Monoclinic TaNb2MoAs8 from first principles

TaNb2MoAs8 was built from NbAs2 (C2/m) by relaxing it anew from a structure of space group C2, then making a 1 + 1 superlattice of Nb and Ta (010) planes, then replacing 50% of the Ta by Mo in an ordered pattern.

The geometry is from r2SCAN (VASP, 450 eV cutoff) under symmetry constraints. Values from PBEsol (GPAW) and the machine-learned potential PET-OMat-S follow a separate relaxation.

Computing times, on virtual CPUs of a shared Intel Xeon server
Method | k-points | One run
r2SCAN (VASP) | 9×4×4 | not given
r2SCAN (GPAW) | 9×4×4 | 7.6 min on 8 CPUs
PBEsol (GPAW) | 9×4×4 | 2.7 min on 8 CPUs
revTPSS (VASP) | 9×4×4 | not given
PET-OMat-S | n/a | under 1 s on 1 CPU
One run is the wall time to compute the 12-atom cell from scratch, at fixed geometry with those k-points, plus any analysis of its bands, orbitals and charges, which differs between methods.

The density of states is a broadened average over interpolated bands, and can be 20% or more from the value at the Fermi level itself.

The crystal is monoclinic (Pm). Its primitive cell in POSCAR format:
TaNb2MoAs8
1.0
0 0 -3.4098
2.8363 -7.2328 0
-8.7069 0.0122 0
As Mo Nb Ta
8 1 2 1
Direct
0.9817 0.1131 0.141
0.4817 0.6107 0.6471
0.9817 0.8839 0.8579
0.4817 0.3891 0.3591
0.9817 0.2016 0.5972
0.4817 0.7003 0.0907
0.9817 0.7992 0.4042
0.4817 0.3013 0.9036
0.9817 0.5387 0.8432
0.4817 0.041 0.3417
0.4817 0.9594 0.6578
0.9817 0.4615 0.1566

Property | r2SCAN | PBEsol | PET-OMat-S
Formation energy (eV/atom) | −0.503 | −0.497 | −0.401
Volume per atom (Å³) | 17.88 | 17.43 | 18.17
Bulk modulus (GPa) | n/a | n/a | 116
Density of states within 0.4 eV of E_F (states/eV per atom) | 0.31 | 0.34 | n/a

It has no band gap in r2SCAN.

At 0 K, PET-OMat-S finds no imaginary vibration in a supercell of 48 atoms. Its r2SCAN energy of mixing from TaNbAs4 and NbMoAs4 in the P2/m structure is +7 meV/atom.